Orthorhombic Au2SbTe from first principles

Au2SbTe was built from Cu2SbTe (Amm2) by replacing Cu by Au.

We optimised the atoms and lattice with plane-wave PBEsol, keeping the symmetry. For comparison we relaxed it with the hybrid HSE06.

Computing times, on virtual CPUs of a shared AMD EPYC server
Method | k-points | One run
PBEsol | 9×10×10 | 60 s on 1 CPU
r2SCAN | 9×10×10 | 86 s on 1 CPU
HSE06 | 7×8×8 | 68 s on 6 CPUs
One run is the wall time to compute the 4-atom cell from scratch, at fixed geometry with those k-points, plus any analysis of its bands, orbitals and charges, which differs between methods.

The plasma energy is the unscreened one, from the bands' slopes on the Fermi surface, which was sampled on a fine grid of its own, and not on the k-mesh. It is not the plasmon's energy, which is shifted by transitions between bands. Among metals that have been measured, Drude fits to optical data mostly come within 10% of such values for simple and noble metals. They are up to about 40% lower for transition metals and their compounds, and lower still for strongly correlated ones. The mean over directions is a root mean square. Spin-orbit coupling can matter with Au: in tests on metals with 5d elements, it lowered the plasma energy by 5% typically and 17% at most. The product ρλ of resistivity and mean free path follows from the Fermi surface alone, which was sampled on a fine grid of its own, and not on the k-mesh. It assumes one mean free path λ for all electrons, and gives neither ρ nor λ by itself. The smaller it is, the less resistivity a thin film's or wire's surfaces add. As a guide to real films it is rough: among metals that have been measured, fits to resistivity against thickness match it for some, and are larger for most, at times tenfold. The mean over directions is a harmonic one. Spin-orbit coupling can matter with Au: in tests on W and Pt, it raised ρλ by 10 to 25%. HSE06 tends to make a metal's bands too wide and its moments too large, so a GGA is often nearer to measurement.

Method | Formation energy (eV/atom) | Volume per atom (Å³) | Drude plasma energy (mean over directions), in eV | Resistivity times mean free path, ρλ (mean over directions), in 10⁻¹⁶ Ω m²
PBEsol | −0.018 | 23.46 | 5.76 | 12.8
HSE06 | 0.020 | 24.73 | n/a | n/a

It has no band gap in PBEsol. It has none in HSE06 either.

At 0 K, the machine-learned potential MACE-MPA-0 finds a vibration that is very soft or unstable.

{"space_group": "Amm2 (No. 38)", "abc_angstrom": [4.513, 5.598, 7.426], "angles": [90, 90, 90], "sites": [["Au", "2a", 0, 0, 0.0236], ["Au", "2b", 0.5, 0, 0.8046], ["Sb", "2a", 0, 0, 0.6023], ["Te", "2b", 0.5, 0, 0.2364]]}